Relaxed structures: Y4AsSe3

In Y4AsSe3, one Y atom in 16 (next to 2 As and 4 Se) was replaced by La, Gd or Lu. All runs used one cell of 32 atoms, in which the atoms and the lattice relaxed.

Y4AsSe3 (Pm-3m), relaxed in PBEsol (our DFT code):
{"group": "Pm-3m", "cell": {"a": 5.702}, "sites": [["As", "1b", 0.5, 0.5, 0.5], ["Se", "3d", 0, 0, 0.5], ["Y", "1a", 0, 0, 0], ["Y", "3c", 0, 0.5, 0.5]]}

Y4AsSe3 (Pm-3m), relaxed in HSE06 (our DFT code):
{"group": "Pm-3m", "cell": {"a": 5.753}, "sites": [["As", "1b", 0.5, 0.5, 0.5], ["Se", "3d", 0, 0, 0.5], ["Y", "1a", 0, 0, 0], ["Y", "3c", 0, 0.5, 0.5]]}

Y4AsSe3 (Pm-3m), relaxed in rev-vdW-DF2 (CP2K):
{"group": "Pm-3m", "cell": {"a": 5.76}, "sites": [["As", "1b", 0.5, 0.5, 0.5], ["Se", "3d", 0, 0, 0.5], ["Y", "1a", 0, 0, 0], ["Y", "3c", 0, 0.5, 0.5]]}

La substituting for Y (next to 2 As and 4 Se) in Y4AsSe3 (Pm-3m), 1 in 16, relaxed in PBEsol (our DFT code):
{"group": "I4/mmm", "cell": {"a": 11.447, "c": 11.461}, "sites": [["As", "4d", 0, 0.5, 0.25], ["As", "4e", 0, 0, 0.2443], ["La", "2b", 0, 0, 0.5], ["Se", "8f", 0.25, 0.25, 0.25], ["Se", "8i", 0, 0.2501, 0], ["Se", "8j", 0, 0.2559, 0.5], ["Y", "2a", 0, 0, 0], ["Y", "4c", 0, 0.5, 0], ["Y", "8h", 0.2499, 0.2499, 0.5], ["Y", "16n", 0, 0.2502, 0.2496]]}

La substituting for Y (next to 2 As and 4 Se) in Y4AsSe3 (Pm-3m), 1 in 16, relaxed in HSE06 (our DFT code):
{"group": "I4/mmm", "cell": {"a": 11.549, "c": 11.567}, "sites": [["As", "4d", 0, 0.5, 0.25], ["As", "4e", 0, 0, 0.2436], ["La", "2b", 0, 0, 0.5], ["Se", "8f", 0.25, 0.25, 0.25], ["Se", "8i", 0, 0.2501, 0], ["Se", "8j", 0, 0.2565, 0.5], ["Y", "2a", 0, 0, 0], ["Y", "4c", 0, 0.5, 0], ["Y", "8h", 0.2491, 0.2491, 0.5], ["Y", "16n", 0, 0.2498, 0.2503]]}

Gd substituting for Y (next to 2 As and 4 Se) in Y4AsSe3 (Pm-3m), 1 in 16, spin-polarized, relaxed in PBEsol (our DFT code):
{"group": "I4/mmm", "cell": {"a": 11.413, "c": 11.416}, "sites": [["As", "4d", 0, 0.5, 0.25], ["As", "4e", 0, 0, 0.249], ["Gd", "2b", 0, 0, 0.5], ["Se", "8f", 0.25, 0.25, 0.25], ["Se", "8i", 0, 0.25, 0], ["Se", "8j", 0, 0.251, 0.5], ["Y", "2a", 0, 0, 0], ["Y", "4c", 0, 0.5, 0], ["Y", "8h", 0.25, 0.25, 0.5], ["Y", "16n", 0, 0.2501, 0.2499]]}

Gd substituting for Y (next to 2 As and 4 Se) in Y4AsSe3 (Pm-3m), 1 in 16, spin-polarized, relaxed in HSE06 (our DFT code):
{"group": "I4/mmm", "cell": {"a": 11.516, "c": 11.518}, "sites": [["As", "4d", 0, 0.5, 0.25], ["As", "4e", 0, 0, 0.2484], ["Gd", "2b", 0, 0, 0.5], ["Se", "8f", 0.25, 0.25, 0.25], ["Se", "8i", 0, 0.2501, 0], ["Se", "8j", 0, 0.2516, 0.5], ["Y", "2a", 0, 0, 0], ["Y", "4c", 0, 0.5, 0], ["Y", "8h", 0.2496, 0.2496, 0.5], ["Y", "16n", 0, 0.2498, 0.2503]]}

Lu substituting for Y (next to 2 As and 4 Se) in Y4AsSe3 (Pm-3m), 1 in 16, relaxed in PBEsol (our DFT code):
{"group": "I4/mmm", "cell": {"a": 11.39, "c": 11.386}, "sites": [["As", "4d", 0, 0.5, 0.25], ["As", "4e", 0, 0, 0.2469], ["Lu", "2a", 0, 0, 0], ["Se", "8f", 0.25, 0.25, 0.25], ["Se", "8i", 0, 0.247, 0], ["Se", "8j", 0, 0.2499, 0.5], ["Y", "2b", 0, 0, 0.5], ["Y", "4c", 0, 0.5, 0], ["Y", "8h", 0.2496, 0.2496, 0.5], ["Y", "16n", 0, 0.2502, 0.2503]]}

Lu substituting for Y (next to 2 As and 4 Se) in Y4AsSe3 (Pm-3m), 1 in 16, relaxed in HSE06 (our DFT code):
{"group": "I4/mmm", "cell": {"a": 11.495, "c": 11.49}, "sites": [["As", "4d", 0, 0.5, 0.25], ["As", "4e", 0, 0, 0.2472], ["Lu", "2a", 0, 0, 0], ["Se", "8f", 0.25, 0.25, 0.25], ["Se", "8i", 0, 0.2473, 0], ["Se", "8j", 0, 0.25, 0.5], ["Y", "2b", 0, 0, 0.5], ["Y", "4c", 0, 0.5, 0], ["Y", "8h", 0.2491, 0.2491, 0.5], ["Y", "16n", 0, 0.2504, 0.2507]]}

Lu substituting for Y (next to 2 As and 4 Se) in Y4AsSe3 (Pm-3m), 1 in 16, relaxed in rev-vdW-DF2 (CP2K):
{"group": "I4/mmm", "cell": {"a": 11.504, "c": 11.499}, "sites": [["As", "4d", 0, 0.5, 0.25], ["As", "4e", 0, 0, 0.2469], ["Lu", "2a", 0, 0, 0], ["Se", "8f", 0.25, 0.25, 0.25], ["Se", "8i", 0, 0.247, 0], ["Se", "8j", 0, 0.2499, 0.5], ["Y", "2b", 0, 0, 0.5], ["Y", "4c", 0, 0.5, 0], ["Y", "8h", 0.2496, 0.2496, 0.5], ["Y", "16n", 0, 0.2502, 0.2502]]}
